Crystal record: Hf2TaCo9 (R-3m)

This crystal was built from Hf2ZrCo9 (R-3m) by replacing Zr by Ta.

Structure relaxed by r2SCAN in the program VASP. Relaxed separately: PBEsol (VASP) and the machine-learned potential PET-OMat-S.

Computing times, on virtual CPUs of a shared Intel Xeon server
Method | k-points | One run
r2SCAN (VASP) | 8×8×8 | not given
r2SCAN (GPAW) | 8×8×8 | 18 min on 8 CPUs
PBEsol (VASP) | 8×8×8 | not given
rMS-RPBEl (VASP) | 8×8×8 | not given
PET-OMat-S | n/a | under 1 s on 1 CPU
One run is the wall time to compute the 12-atom cell from scratch, at fixed geometry with those k-points, plus any analysis of its bands, orbitals and charges, which differs between methods.

The properties listed below are for a state with no moment on Co. The density of states is a broadened average over interpolated bands, and can be 20% or more from the value at the Fermi level itself. A review of the runs doubts the formation energy from r2SCAN (VASP), as a missing or small moment may come from starting with too little spin, or none.

Formation energy (eV/atom): r2SCAN gives −0.029, PBEsol gives −0.252, PET-OMat-S gives −0.207
Volume per atom (Å³): r2SCAN gives 12.25, PBEsol gives 12.09, PET-OMat-S gives 12.67
Bulk modulus (GPa): PET-OMat-S gives 179
Density of states within 0.4 eV of E_F (states/eV per atom): r2SCAN gives 1.31, PBEsol gives 1.40

It has no band gap in r2SCAN, and the states at the Fermi level are mainly Co d.

At 0 K, PET-OMat-S finds no imaginary vibration in a supercell of 48 atoms.

data_Hf2TaCo9
_symmetry_space_group_name_H-M 'R-3m'
_symmetry_Int_Tables_number 166
_cell_length_a 4.68
_cell_length_b 4.68
_cell_length_c 23.242
_cell_angle_alpha 90
_cell_angle_beta 90
_cell_angle_gamma 120
loop_
_atom_site_label
_atom_site_fract_x
_atom_site_fract_y
_atom_site_fract_z
Co1 0 0 0.5
Co2 0 0 0.3339
Co3 0.5007 0.0013 0.0816
Ta1 0 0 0
Hf1 0 0 0.137